NiInSn (R3m)

NiInSn was built from AgInSb (R3m; itself made from In by substitution) by replacing Sb by Sn, then replacing Ag by Ni.

Structure relaxed by r2SCAN in the program VASP. Also run on that structure: RPA@r2SCAN (VASP). Relaxed separately: PBEsol (VASP) and the machine-learned potential SevenNet-0.

Computing times, on virtual CPUs of a shared Intel Xeon server
Method | k-points | One run
r2SCAN (VASP) | 14×14×14 | not given
PBEsol (VASP) | 14×14×14 | not given
RPA@r2SCAN (VASP) | n/a | not given
SevenNet-0 | n/a | under 1 s on 1 CPU
PBEsol+DMFT (w2dynamics) | 14×14×14 | 6.6 min on 8 CPUs
One run is the wall time to compute the 3-atom cell from scratch, at fixed geometry with those k-points, plus any analysis of its bands, orbitals and charges, which differs between methods. The RPA's time for a cell covers about twenty starts of its program, on the primitive cell and several k-meshes, which count as one run. DMFT's k-points and times are for primitive cells, which can have fewer atoms, and one run covers its bands and all the iterations of its loop.

A machine-learned potential finds that this structure, once disturbed, distorts and gains at least 159 meV per atom. The properties listed below are for a state with no moment on Ni. The RPA's numerical error is about 5 meV per atom in a crystal with a clear gap and 15 in one without, or at times three times that, so it doesn't resolve smaller differences. Its formation energies count from magnetic elements whose own energies can be 0.1 to 0.2 eV per atom off. The Fermi velocity is from interpolated bands, which at times puts it 10 to 20% too low. The density of states is a broadened average over interpolated bands, and can be 20% or more from the value at the Fermi level itself.

The crystal is trigonal (R3m). Its primitive cell in extended XYZ format, in Å:
3
Lattice="1.6806 2.9108 0 -1.6806 2.9108 0 0 -1.9405 6.1962" pbc="T T T"
Ni 0 0 4.093
In 0 3.881 5.913
Sn 0 3.881 2.387

Property | r2SCAN | PBEsol | RPA@r2SCAN | SevenNet-0
Formation energy (eV/atom) | 0.117 | 0.036 | 0.080 | −0.030
Volume per atom (Å³) | 20.21 | 19.64 | n/a | 20.46
Density of states at E_F (states/eV per atom) | 0.56 | 0.59 | n/a | n/a
Mean Fermi velocity (10⁵ m/s) | 6.5 | 6.2 | n/a | n/a

It has no band gap in r2SCAN. Dynamical mean-field theory (PBEsol+DMFT in w2dynamics; U = 8.5 eV and J = 0.93 eV on Ni d) describes the paramagnet at 600 K. Such results depend on U and J. The paramagnet is a Fermi liquid. It has a mass enhancement of 1.2 and no large unscreened d moment.

At 0 K, SevenNet-0 finds it unstable against strain. In r2SCAN it is unstable against its elements.